Computed properties of Pb4S2SeTe (Cm)

The starting structure is that of PbS (Fm-3m), with 1/4 of the S replaced by Se and 1/4 of the S replaced by Te in one ordered arrangement.

How was it computed?
VASP relaxed the cell in PBE, with PBE PAW potentials (S, Se, Te, Pb_d), a 450 eV cutoff, Gaussian smearing of 0.02 eV. A copy was also relaxed with the machine-learned potential PET-MAD-S 1.6.

Computing times, on virtual CPUs of a shared server
Method | k-points | One run
PBE (VASP) | 6×6×3 | 4.6 min on 1 CPU
PET-MAD-S 1.6 | n/a | under 1 s on 1 CPU
One run is the wall time to compute the 8-atom cell from scratch, at fixed geometry with those k-points, plus any analysis of its bands, orbitals and charges, which differs between methods.

The formation energy's elemental references include the S8 molecule.

Where are the atoms?
The crystal is monoclinic (Cm). Its primitive cell in POSCAR format:
Pb4S2SeTe
1.0
7.2774 -2.1905 0.0116
7.2774 2.1905 0.0116
-1.3112 0 7.4693
S Se Te Pb
2 1 1 4
Direct
0.8734 0.8734 0.6273
0.6348 0.6348 0.879
0.1169 0.1169 0.3754
0.3795 0.3795 0.1272
0.0095 0.0095 0.9788
0.4962 0.4962 0.5208
0.7409 0.7409 0.2526
0.249 0.249 0.7389

What does the calculation predict?
Method | Formation energy (eV/atom) | Bulk modulus (GPa)
PBE | −0.494 | n/a
PET-MAD-S 1.6 | −0.630 | 47

What is known of its stability?
The polar vibrations of monochalcogenides of Ge, Sn or Pb are sensitive to the pseudopotential, the basis and, with a narrow gap or none, the k-mesh. Under one functional, two programs can differ on them by tens of cm⁻¹, and even on whether the cell is stable, so a difference between methods needn't come from the functional. At 0 K, PBE finds a vibration that is very soft or unstable.